Tetragonal LiInF2 from first principles

LiInF2 was built from LiAgF2 (P4/mmm; itself made from LiF by substitution) by replacing Ag by In.

Method
PBE: plane-wave DFT (Quantum ESPRESSO), gave the structure
HSE06@PBE: hybrid DFT (GPAW), at the PBE geometry
SevenNet-0: machine-learned potential, relaxed for itself

Computing times, on virtual CPUs of a shared server
Method | k-points | One run
PBE (Quantum ESPRESSO) | 11×11×8 | 2 min on 1 CPU
HSE06@PBE (GPAW) | 6×6×4 | not given
SevenNet-0 | n/a | under 1 s on 1 CPU
One run is the wall time to compute the 4-atom cell from scratch, at fixed geometry with those k-points, plus any analysis of its bands, orbitals and charges, which differs between methods.

A machine-learned potential finds that this structure, once disturbed, distorts and gains at least 269 meV per atom.

Structure
{"space_group": "P4/mmm (No. 123)", "abc_angstrom": [3.71, 3.71, 4.99], "angles": [90, 90, 90], "sites": [["Li", "1d", 0.5, 0.5, 0.5], ["F", "1b", 0, 0, 0.5], ["F", "1c", 0.5, 0.5, 0], ["In", "1a", 0, 0, 0]]}

Li has 6 F at 2.50 to 2.62 Å; In has 6 F at 2.50 to 2.62 Å.

Properties
Band gap (eV): PBE gives 0.78, HSE06@PBE gives 1.44
Formation energy (eV/atom): PBE gives −1.941, SevenNet-0 gives −1.891
Volume per atom (Å³): PBE gives 17.17, SevenNet-0 gives 18.33
Bulk modulus (GPa): SevenNet-0 gives 32
Harmonic-mean electron mass (m_e): PBE gives 0.203
Harmonic-mean hole mass (m_e): PBE gives 0.20
Highest TO phonon at Γ (cm⁻¹): SevenNet-0 gives 132

In PBE the gap is direct; the valence edge is mainly In s and F p; the conduction edge is mainly In p. Local-orbital PBEsol in the program SIESTA disagrees on the highest TO phonon at Γ, giving 181 cm⁻¹.

Stability
At 0 K, local-orbital PBEsol in the program SIESTA finds it unstable, with imaginary vibration at the zone centre (down to 241i cm⁻¹).